Relaxed structures: HfZrSe4

The amount of Sb in HfZrSe4 was varied, by putting it in place of one Se atom (site 4 of 4) in cells of 36 and 12 atoms. In each cell the atoms and the lattice relaxed.

Sb substituting for Se (site 4 of 4) in HfZrSe4 (P-3m1), 4.17% Sb, relaxed in rev-vdW-DF2 (VASP):
{"group": "P31m", "cell": {"a": 6.493, "c": 24.523}, "sites": [["Hf", "3c", 0, 0.3333, 0.3747], ["Hf", "3c", 0, 0.3377, 0.6269], ["Sb", "1a", 0, 0, 0.5503], ["Se", "1a", 0, 0, 0.0596], ["Se", "1a", 0, 0, 0.3105], ["Se", "1a", 0, 0, 0.8096], ["Se", "2b", "1/3", "2/3", 0.0596], ["Se", "2b", "1/3", "2/3", 0.3107], ["Se", "2b", "1/3", "2/3", 0.5615], ["Se", "2b", "1/3", "2/3", 0.8095], ["Se", "3c", 0, 0.6666, 0.1904], ["Se", "3c", 0, 0.6666, 0.9403], ["Se", "3c", 0, 0.6686, 0.4394], ["Se", "3c", 0, 0.6692, 0.6908], ["Zr", "3c", 0, 0.3333, 0.125], ["Zr", "3c", 0, 0.3333, 0.875]]}

Sb substituting for Se (site 4 of 4) in HfZrSe4 (P-3m1), 12.5% Sb, relaxed in rev-vdW-DF2 (VASP):
12
Lattice="3.7123 0 0 -1.8562 3.2149 0 0 0 25.2908" pbc="T T T"
Se 1.856 1.072 1.504
Zr 0 0 3.122
Se 0 2.143 4.742
Se 1.856 1.072 7.705
Hf 0 0 9.293
Se 0 2.143 10.893
Sb 1.856 1.072 13.975
Hf 0 0 16.124
Se 0 2.143 17.665
Se 1.856 1.072 20.619
Zr 0 0 22.244
Se 0 2.143 23.859
